Computed properties of CdCo2O3 (C2/m)

The starting structure is that of CoO (Fm-3m), with 1/3 of the Co replaced by Cd in one ordered arrangement.

How was it computed?
Quantum ESPRESSO relaxed the cell in PBE, with GBRV 1.5 ultrasoft PBE pseudopotentials, cutoffs of 45 Ry for the orbitals and 360 Ry for the density, and Gaussian smearing of 0.1 eV. That geometry also served for PBEsol+U (VASP; U = 5 eV on Co d).

Computing times, on virtual CPUs of a shared server
Method | k-points | One run
PBE (Quantum ESPRESSO) | 9×6×9 | 6.3 min on 16 CPUs
PBEsol+U (VASP) | 9×6×9 | not given
One run is the wall time to compute the 12-atom cell from scratch, at fixed geometry with those k-points, plus any analysis of its bands, orbitals and charges, which differs between methods.

The density of states is a broadened average over interpolated bands, and can be 20% or more from the value at the Fermi level itself. Bulk CdCo2O3 was computed with one antiparallel order, which can lower its symmetry. At its relaxed geometry under PBE, the parallel order ends about 140 meV per magnetic atom higher, and no other order was tried.

Where are the atoms?
The crystal is monoclinic (C2/m). Its 12-atom cell in JSON:
{"lattice_angstrom": [[-3.1351, 0.0, 0.0], [0.0, -5.5473, -0.0014], [1.5676, -2.9936, 7.3913]], "species": ["O", "O", "O", "O", "O", "O", "Co", "Co", "Co", "Co", "Cd", "Cd"], "fractional": [[0.852, 0.807, 0.704], [0.148, 0.193, 0.296], [0.0, 0.0, 0.0], [0.352, 0.307, 0.704], [0.648, 0.693, 0.296], [0.5, 0.5, 0.0], [0.431, 0.8874, 0.862], [0.569, 0.1126, 0.138], [0.931, 0.3874, 0.862], [0.069, 0.6126, 0.138], [0.25, 0.75, 0.5], [0.75, 0.25, 0.5]]}

What does the calculation predict?
Band gap (eV): PBE gives 0.00, PBEsol+U gives 0.31
Formation energy (eV/atom): PBE gives −0.671
Volume per atom (Å³): PBE gives 10.71
Density of states within 0.4 eV of E_F (states/eV per atom): PBE gives 0.63

It has no band gap in PBE, and the states at the Fermi level are mainly Co d.

What is known of its stability?
The machine-learned potential PET-OMat-S relaxes the crystal into a higher symmetry, or very nearly so.